Relaxed structures: Sc2HfRu3

One point defect at a time was put into Sc2HfRu3: Ru vacancy (next to 3 Hf and 5 Sc); Ru vacancy (next to 4 Hf and 4 Sc); Ru-on-Hf antisite. The perfect cell has 36 atoms. Its lattice was held, and the atoms relaxed.

Sc2HfRu3 (P-3m1), relaxed in r2SCAN:
{"group": "P-3m1", "cell": {"a": 4.53, "c": 11.084}, "sites": [["Hf", "2d", "1/3", "2/3", 0.3322], ["Ru", "2c", 0, 0, 0.2524], ["Ru", "2d", "1/3", "2/3", 0.0857], ["Ru", "2d", "1/3", "2/3", 0.5831], ["Sc", "1a", 0, 0, 0], ["Sc", "1b", 0, 0, 0.5], ["Sc", "2d", "1/3", "2/3", 0.8361]]}

Sc2HfRu3 (P-3m1), relaxed in PBEsol:
{"group": "P-3m1", "cell": {"a": 4.496, "c": 10.997}, "sites": [["Hf", "2d", "1/3", "2/3", 0.332], ["Ru", "2c", 0, 0, 0.252], ["Ru", "2d", "1/3", "2/3", 0.0855], ["Ru", "2d", "1/3", "2/3", 0.5832], ["Sc", "1a", 0, 0, 0], ["Sc", "1b", 0, 0, 0.5], ["Sc", "2d", "1/3", "2/3", 0.8364]]}

A neutral Ru vacancy (next to 3 Hf and 5 Sc) in Sc2HfRu3 (P-3m1), 36-atom cell, relaxed in r2SCAN:
{"group": "P31m", "cell": {"a": 7.847, "c": 11.084}, "sites": [["Hf", "3c", 0, 0.3365, 0.6677], ["Hf", "3c", 0, 0.667, 0.332], ["Ru", "1a", 0, 0, 0.253], ["Ru", "2b", "1/3", "2/3", 0.2523], ["Ru", "2b", "1/3", "2/3", 0.7476], ["Ru", "3c", 0, 0.3311, 0.4178], ["Ru", "3c", 0, 0.3365, 0.9136], ["Ru", "3c", 0, 0.6649, 0.5835], ["Ru", "3c", 0, 0.6697, 0.0848], ["Sc", "1a", 0, 0, 0.0019], ["Sc", "1a", 0, 0, 0.5034], ["Sc", "2b", "1/3", "2/3", 0.4993], ["Sc", "2b", "1/3", "2/3", 0.9993], ["Sc", "3c", 0, 0.3343, 0.1643], ["Sc", "3c", 0, 0.668, 0.8352]]}

A neutral Ru vacancy (next to 3 Hf and 5 Sc) in Sc2HfRu3 (P-3m1), 36-atom cell, relaxed in PBEsol:
{"group": "P31m", "cell": {"a": 7.788, "c": 10.997}, "sites": [["Hf", "3c", 0, 0.3355, 0.6682], ["Hf", "3c", 0, 0.667, 0.3318], ["Ru", "1a", 0, 0, 0.2527], ["Ru", "2b", "1/3", "2/3", 0.252], ["Ru", "2b", "1/3", "2/3", 0.748], ["Ru", "3c", 0, 0.331, 0.4179], ["Ru", "3c", 0, 0.3374, 0.9141], ["Ru", "3c", 0, 0.6644, 0.5835], ["Ru", "3c", 0, 0.6699, 0.0844], ["Sc", "1a", 0, 0, 0.0009], ["Sc", "1a", 0, 0, 0.5039], ["Sc", "2b", "1/3", "2/3", 0.4994], ["Sc", "2b", "1/3", "2/3", 0.9994], ["Sc", "3c", 0, 0.3342, 0.164], ["Sc", "3c", 0, 0.6693, 0.8353]]}

A neutral Ru vacancy (next to 4 Hf and 4 Sc) in Sc2HfRu3 (P-3m1), 36-atom cell, relaxed in r2SCAN:
{"group": "P31m", "cell": {"a": 7.847, "c": 11.084}, "sites": [["Hf", "1a", 0, 0, 0.3289], ["Hf", "2b", "1/3", "2/3", 0.3331], ["Hf", "3c", 0, 0.6618, 0.6677], ["Ru", "1a", 0, 0, 0.0849], ["Ru", "2b", "1/3", "2/3", 0.0859], ["Ru", "2b", "1/3", "2/3", 0.5832], ["Ru", "3c", 0, 0.3306, 0.2532], ["Ru", "3c", 0, 0.3349, 0.7475], ["Ru", "3c", 0, 0.6637, 0.4173], ["Ru", "3c", 0, 0.6695, 0.9131], ["Sc", "1a", 0, 0, 0.8339], ["Sc", "2b", "1/3", "2/3", 0.8369], ["Sc", "3c", 0, 0.3274, 0.5012], ["Sc", "3c", 0, 0.333, 0.0002], ["Sc", "3c", 0, 0.6653, 0.1635]]}

A neutral Ru vacancy (next to 4 Hf and 4 Sc) in Sc2HfRu3 (P-3m1), 36-atom cell, relaxed in PBEsol:
{"group": "P31m", "cell": {"a": 7.788, "c": 10.997}, "sites": [["Hf", "1a", 0, 0, 0.3294], ["Hf", "2b", "1/3", "2/3", 0.3329], ["Hf", "3c", 0, 0.663, 0.6676], ["Ru", "1a", 0, 0, 0.0847], ["Ru", "2b", "1/3", "2/3", 0.0857], ["Ru", "2b", "1/3", "2/3", 0.5833], ["Ru", "3c", 0, 0.3306, 0.253], ["Ru", "3c", 0, 0.3355, 0.748], ["Ru", "3c", 0, 0.6631, 0.4171], ["Ru", "3c", 0, 0.6696, 0.9133], ["Sc", "1a", 0, 0, 0.8333], ["Sc", "2b", "1/3", "2/3", 0.8371], ["Sc", "3c", 0, 0.3268, 0.5014], ["Sc", "3c", 0, 0.3329, 0.0002], ["Sc", "3c", 0, 0.6655, 0.1632]]}

A neutral Ru-on-Hf antisite in Sc2HfRu3 (P-3m1), 36-atom cell, relaxed in r2SCAN:
{"group": "P31m", "cell": {"a": 7.847, "c": 11.084}, "sites": [["Hf", "2b", "1/3", "2/3", 0.3326], ["Hf", "3c", 0, 0.666, 0.6669], ["Ru", "1a", 0, 0, 0.0941], ["Ru", "1a", 0, 0, 0.3301], ["Ru", "1a", 0, 0, 0.5766], ["Ru", "2b", "1/3", "2/3", 0.0885], ["Ru", "2b", "1/3", "2/3", 0.5807], ["Ru", "3c", 0, 0.325, 0.2561], ["Ru", "3c", 0, 0.3316, 0.7466], ["Ru", "3c", 0, 0.6688, 0.9151], ["Ru", "3c", 0, 0.6731, 0.4135], ["Sc", "1a", 0, 0, 0.8359], ["Sc", "2b", "1/3", "2/3", 0.8362], ["Sc", "3c", 0, 0.3303, 0.4988], ["Sc", "3c", 0, 0.3337, 0.0006], ["Sc", "3c", 0, 0.6679, 0.1646]]}

A neutral Ru-on-Hf antisite in Sc2HfRu3 (P-3m1), 36-atom cell, relaxed in PBEsol:
{"group": "P31m", "cell": {"a": 7.788, "c": 10.997}, "sites": [["Hf", "2b", "1/3", "2/3", 0.3325], ["Hf", "3c", 0, 0.6658, 0.667], ["Ru", "1a", 0, 0, 0.0929], ["Ru", "1a", 0, 0, 0.3304], ["Ru", "1a", 0, 0, 0.577], ["Ru", "2b", "1/3", "2/3", 0.0882], ["Ru", "2b", "1/3", "2/3", 0.5809], ["Ru", "3c", 0, 0.3253, 0.2554], ["Ru", "3c", 0, 0.3315, 0.747], ["Ru", "3c", 0, 0.6689, 0.9154], ["Ru", "3c", 0, 0.6727, 0.4137], ["Sc", "1a", 0, 0, 0.8362], ["Sc", "2b", "1/3", "2/3", 0.8365], ["Sc", "3c", 0, 0.3299, 0.4986], ["Sc", "3c", 0, 0.3339, 0.0007], ["Sc", "3c", 0, 0.6685, 0.1647]]}
